Crystal record: Au2PdIn (I4/mmm)

This crystal was derived from Au2AgIn (I4/mmm) by replacing Ag by Pd.

Our DFT code relaxed the cell in PBEsol, with our DFT code's soft PAW datasets, plane waves to 420 eV, Gaussian smearing of 0.1 eV. A copy was also relaxed with the machine-learned potential PET-OMat-S.

Computing times, on virtual CPUs of a shared Intel Xeon server
Method | k-points | One run
PBEsol (our DFT code) | 13×13×13 | 66 s on 1 CPU
rMS-RPBEl (VASP) | 13×13×13 | not given
r2SCAN (our DFT code) | 13×13×13 | 2.8 min on 1 CPU
HSE06 (our DFT code) | 11×11×11 | 65 s on 8 CPUs
PET-OMat-S | n/a | under 1 s on 1 CPU
One run is the wall time to compute the 4-atom cell from scratch, at fixed geometry with those k-points, plus any analysis of its bands, orbitals and charges, which differs between methods.

The plasma energy is the unscreened one, from the bands' slopes on the Fermi surface, which was sampled on a fine grid of its own, and not on the k-mesh. It is not the plasmon's energy, which is shifted by transitions between bands. Among metals that have been measured, Drude fits to optical data mostly come within 10% of such values for simple and noble metals. They are up to about 40% lower for transition metals and their compounds, and lower still for strongly correlated ones. The mean over directions is a root mean square. Spin-orbit coupling can matter with Au: in tests on metals with 5d elements, it lowered the plasma energy by 5% typically and 17% at most. The resistivity is only the part that phonons cause in a perfect, ordered crystal, by the Boltzmann equation with harmonic phonons and no thermal expansion. In tests, half of 74 compounds measured 1.1 to 2 times r2SCAN's value, or 1.2 to 2.1 times PBEsol's, in part from their defects. A quarter measured more, carbides often several times as much, and a few about a third less than was computed. Spin-orbit coupling is left out, and can matter with Au: in tests with Ta, W, Re, Ir and Pt, leaving it out put the resistivity 4 to 36% low. The mean over directions is the inverse of the mean conductivity, and is near a polycrystal's value.

data_Au2PdIn
_symmetry_space_group_name_H-M 'I4/mmm'
_symmetry_Int_Tables_number 139
_cell_length_a 3.961
_cell_length_b 3.961
_cell_length_c 8.713
_cell_angle_alpha 90
_cell_angle_beta 90
_cell_angle_gamma 90
loop_
_atom_site_label
_atom_site_fract_x
_atom_site_fract_y
_atom_site_fract_z
Pd1 0 0 0
In1 0 0 0.5
Au1 0 0.5 0.25

At 0 K, PBEsol finds no imaginary vibration in a supercell of 256 atoms.

Property | PBEsol | PET-OMat-S
Formation energy (eV/atom) | −0.280 | −0.273
Volume per atom (Å³) | 17.09 | 18.03
Resistivity from phonons at 300 K (mean over directions), in μΩ cm | 8.68 | n/a
Drude plasma energy (mean over directions), in eV | 7.46 | n/a

It has no band gap in PBEsol. It has none in HSE06 either.